Relaxed structures: Ge4SSeTe2

The S and Te atoms of Ge4SSeTe2 were arranged in different patterns on the sites that they share. All patterns used one cell of 16 atoms with 6 of these sites, and the atoms and the lattice relaxed.

Ge4SSeTe2 (R3m), R3m order with 20% unlike pairs, relaxed in r2SCAN (VASP):
{"group": "R3m", "cell": {"a": 4.025, "c": 42.773}, "sites": [["Ge", "3a", 0, 0, 0.0049], ["Ge", "3a", 0, 0, 0.2484], ["Ge", "3a", 0, 0, 0.5066], ["Ge", "3a", 0, 0, 0.7601], ["S", "3a", 0, 0, 0.866], ["Se", "3a", 0, 0, 0.1231], ["Te", "3a", 0, 0, 0.3736], ["Te", "3a", 0, 0, 0.6173]]}

Ge4SSeTe2 (R3m), R3m order with 20% unlike pairs, relaxed in PBEsol (VASP):
{"group": "R3m", "cell": {"a": 4.011, "c": 40.102}, "sites": [["Ge", "3a", 0, 0, 0.0024], ["Ge", "3a", 0, 0, 0.2451], ["Ge", "3a", 0, 0, 0.5055], ["Ge", "3a", 0, 0, 0.7591], ["S", "3a", 0, 0, 0.8686], ["Se", "3a", 0, 0, 0.1259], ["Te", "3a", 0, 0, 0.3753], ["Te", "3a", 0, 0, 0.6181]]}

Ge4SSeTe2 (R3m), R3m order with 40% unlike pairs, relaxed in r2SCAN (VASP):
{"group": "R3m", "cell": {"a": 4.021, "c": 42.886}, "sites": [["Ge", "3a", 0, 0, 0.2436], ["Ge", "3a", 0, 0, 0.4962], ["Ge", "3a", 0, 0, 0.7409], ["Ge", "3a", 0, 0, 0.9994], ["S", "3a", 0, 0, 0.3817], ["Se", "3a", 0, 0, 0.8805], ["Te", "3a", 0, 0, 0.1274], ["Te", "3a", 0, 0, 0.6304]]}

Ge4SSeTe2 (R3m), R3m order with 40% unlike pairs, relaxed in PBEsol (VASP):
{"group": "R3m", "cell": {"a": 4.01, "c": 40.153}, "sites": [["Ge", "3a", 0, 0, 0.2584], ["Ge", "3a", 0, 0, 0.5014], ["Ge", "3a", 0, 0, 0.755], ["Ge", "3a", 0, 0, 0.9977], ["S", "3a", 0, 0, 0.6209], ["Se", "3a", 0, 0, 0.1217], ["Te", "3a", 0, 0, 0.3706], ["Te", "3a", 0, 0, 0.8742]]}

Ge4SSeTe2 (R3m), R3m order with 30% unlike pairs, relaxed in r2SCAN (VASP):
{"group": "R3m", "cell": {"a": 4.023, "c": 85.7}, "sites": [["Ge", "3a", 0, 0, 0.0065], ["Ge", "3a", 0, 0, 0.1287], ["Ge", "3a", 0, 0, 0.2509], ["Ge", "3a", 0, 0, 0.3771], ["Ge", "3a", 0, 0, 0.4994], ["Ge", "3a", 0, 0, 0.6291], ["Ge", "3a", 0, 0, 0.751], ["Ge", "3a", 0, 0, 0.8773], ["S", "3a", 0, 0, 0.6861], ["S", "3a", 0, 0, 0.8083], ["Se", "3a", 0, 0, 0.0588], ["Se", "3a", 0, 0, 0.5588], ["Te", "3a", 0, 0, 0.1839], ["Te", "3a", 0, 0, 0.3134], ["Te", "3a", 0, 0, 0.4355], ["Te", "3a", 0, 0, 0.9352]]}

Ge4SSeTe2 (R3m), R3m order with 30% unlike pairs, relaxed in PBEsol (VASP):
{"group": "R3m", "cell": {"a": 4.01, "c": 80.286}, "sites": [["Ge", "3a", 0, 0, 0.1235], ["Ge", "3a", 0, 0, 0.2503], ["Ge", "3a", 0, 0, 0.3719], ["Ge", "3a", 0, 0, 0.5021], ["Ge", "3a", 0, 0, 0.6239], ["Ge", "3a", 0, 0, 0.7504], ["Ge", "3a", 0, 0, 0.8717], ["Ge", "3a", 0, 0, 0.9937], ["S", "3a", 0, 0, 0.1904], ["S", "3a", 0, 0, 0.3124], ["Se", "3a", 0, 0, 0.4401], ["Se", "3a", 0, 0, 0.9403], ["Te", "3a", 0, 0, 0.0641], ["Te", "3a", 0, 0, 0.5638], ["Te", "3a", 0, 0, 0.6856], ["Te", "3a", 0, 0, 0.8156]]}

Ge4SSeTe2 (R3m), R3m order with 10% unlike pairs, relaxed in r2SCAN (VASP):
{"group": "R3m", "cell": {"a": 4.027, "c": 85.509}, "sites": [["Ge", "3a", 0, 0, 0.0027], ["Ge", "3a", 0, 0, 0.1255], ["Ge", "3a", 0, 0, 0.2544], ["Ge", "3a", 0, 0, 0.3736], ["Ge", "3a", 0, 0, 0.5033], ["Ge", "3a", 0, 0, 0.6322], ["Ge", "3a", 0, 0, 0.7474], ["Ge", "3a", 0, 0, 0.8808], ["S", "3a", 0, 0, 0.3118], ["S", "3a", 0, 0, 0.6826], ["Se", "3a", 0, 0, 0.0554], ["Se", "3a", 0, 0, 0.5623], ["Te", "3a", 0, 0, 0.1876], ["Te", "3a", 0, 0, 0.4319], ["Te", "3a", 0, 0, 0.8098], ["Te", "3a", 0, 0, 0.9389]]}

Ge4SSeTe2 (R3m), R3m order with 10% unlike pairs, relaxed in PBEsol (VASP):
{"group": "R3m", "cell": {"a": 4.011, "c": 80.237}, "sites": [["Ge", "3a", 0, 0, 0.1196], ["Ge", "3a", 0, 0, 0.2544], ["Ge", "3a", 0, 0, 0.3679], ["Ge", "3a", 0, 0, 0.4978], ["Ge", "3a", 0, 0, 0.6278], ["Ge", "3a", 0, 0, 0.7465], ["Ge", "3a", 0, 0, 0.876], ["Ge", "3a", 0, 0, 0.998], ["S", "3a", 0, 0, 0.3163], ["S", "3a", 0, 0, 0.6866], ["Se", "3a", 0, 0, 0.4363], ["Se", "3a", 0, 0, 0.944], ["Te", "3a", 0, 0, 0.06], ["Te", "3a", 0, 0, 0.1896], ["Te", "3a", 0, 0, 0.5679], ["Te", "3a", 0, 0, 0.8114]]}
